Relaxed structures: KSrCO3F

In strained KSrCO3F, one Sr atom in 4 was replaced by Y or Bi. All runs used one cell of 28 atoms, in which the atoms and the lattice normal to the strained plane relaxed.

KSrCO3F (Amm2), under +2% of biaxial strain in the (11-20) plane, relaxed in PBE (Quantum ESPRESSO):
{"group": "Amm2", "cell": {"a": 4.861, "b": 5.244, "c": 9.411}, "sites": [["C", "2a", 0, 0, 0.9977], ["F", "2b", 0.5, 0, 0.6751], ["K", "2b", 0.5, 0, 0.3327], ["O", "2a", 0, 0, 0.1363], ["O", "4d", 0, 0.2148, 0.9289], ["Sr", "2a", 0, 0, 0.6671]]}

KSrCO3F (Amm2), under +2% of biaxial strain in the (11-20) plane, relaxed in MS2 (VASP):
{"group": "Amm2", "cell": {"a": 4.861, "b": 5.174, "c": 9.411}, "sites": [["C", "2b", 0.5, 0, 0.9965], ["F", "2a", 0, 0, 0.6805], ["K", "2a", 0, 0, 0.331], ["O", "2b", 0.5, 0, 0.1349], ["O", "4e", 0.5, 0.2172, 0.9282], ["Sr", "2b", 0.5, 0, 0.6674]]}

Y substituting for Sr in KSrCO3F (Amm2), under +2% of biaxial strain in the (11-20) plane, 1 in 4, relaxed in PBE (Quantum ESPRESSO):
28
Lattice="4.8615 0 -5.1773 4.8615 0 5.1773 -4.8615 -9.4114 0" pbc="T T T"
O 2.431 -5.378 -3.713
F -0.214 -7.768 -2.589
Sr 2.431 -7.81 -2.589
C 2.431 -4.729 -2.589
O 2.431 -3.424 -2.589
K 4.824 -1.62 -2.589
O 2.431 -5.378 -1.464
O 2.431 -0.552 -1.234
O 7.292 -0.587 -1.031
C -2.431 -9.352 -0.084
O -2.431 -8.043 -0.107
K 0 -6.197 0
K 4.861 -6.197 0
Sr 2.431 -3.142 0
Sr 7.292 -3.142 0
F 0 -3.042 0
F 4.861 -3.042 0
C 2.431 -9.352 0.084
O 2.431 -8.043 0.107
O 2.431 -0.587 1.031
O 7.292 -0.552 1.234
O 2.431 -5.59 1.476
Y 2.431 -7.857 2.589
F 0.214 -7.768 2.589
C 2.431 -4.915 2.589
O 2.431 -3.619 2.589
K 4.899 -1.62 2.589
O 2.431 -5.59 3.701

Bi substituting for Sr in KSrCO3F (Amm2), under +2% of biaxial strain in the (11-20) plane, 1 in 4, spin-polarized, relaxed in PBE (Quantum ESPRESSO):
28
Lattice="4.8615 0 -5.202 4.8615 0 5.202 -4.8615 -9.4114 0" pbc="T T T"
O 2.431 -5.319 -3.729
Sr 2.431 -7.767 -2.601
F 0.177 -7.216 -2.601
C 2.431 -4.686 -2.601
O 2.431 -3.374 -2.601
K 4.839 -1.699 -2.601
O 2.431 -5.319 -1.472
O 2.431 -0.719 -1.134
O 7.292 -0.69 -1.121
O -2.431 -8.171 -0.045
O 2.431 -8.171 0.045
K 0 -6.29 0
K 4.861 -6.29 0
Sr 2.431 -3.195 0.012
Sr 7.292 -3.195 -0.012
F 0 -3.022 0
F 4.861 -3.022 0
C 2.431 -0.063 -0.008
C 7.292 -0.063 0.008
O 2.431 -0.69 1.121
O 7.292 -0.719 1.134
O 2.431 -5.526 1.478
Bi 2.431 -7.975 2.601
F -0.177 -7.216 2.601
C 2.431 -4.882 2.601
O 2.431 -3.572 2.601
K 4.884 -1.699 2.601
O 2.431 -5.526 3.724

Bi substituting for Sr in KSrCO3F (Amm2), under +2% of biaxial strain in the (11-20) plane, 1 in 4, spin-polarized, relaxed in MS2 (VASP):
28
Lattice="4.8615 0 -5.1255 4.8615 0 5.1255 -4.8615 -9.4114 0" pbc="T T T"
O 2.431 -5.323 -3.688
Sr 2.431 -7.757 -2.563
F 0.172 -7.159 -2.563
C 2.431 -4.694 -2.563
O 2.431 -3.384 -2.563
K 4.806 -1.677 -2.563
O 2.431 -5.323 -1.437
O 2.431 -0.728 -1.13
O 7.292 -0.688 -1.118
O -2.431 -8.18 -0.053
K 0 -6.282 0
K 4.861 -6.282 0
Sr 2.431 -3.184 0.019
Sr 7.292 -3.184 -0.019
F 0 -2.984 0
F 4.862 -2.984 0
C 2.431 -0.071 -0.013
C 7.292 -0.071 0.013
O 2.431 -8.18 0.053
O 2.431 -0.688 1.118
O 7.292 -0.728 1.13
O 2.431 -5.585 1.445
Bi 2.431 -7.944 2.563
F -0.172 -7.159 2.563
C 2.431 -4.94 2.563
O 2.431 -3.634 2.563
K 4.917 -1.677 2.563
O 2.431 -5.585 3.68
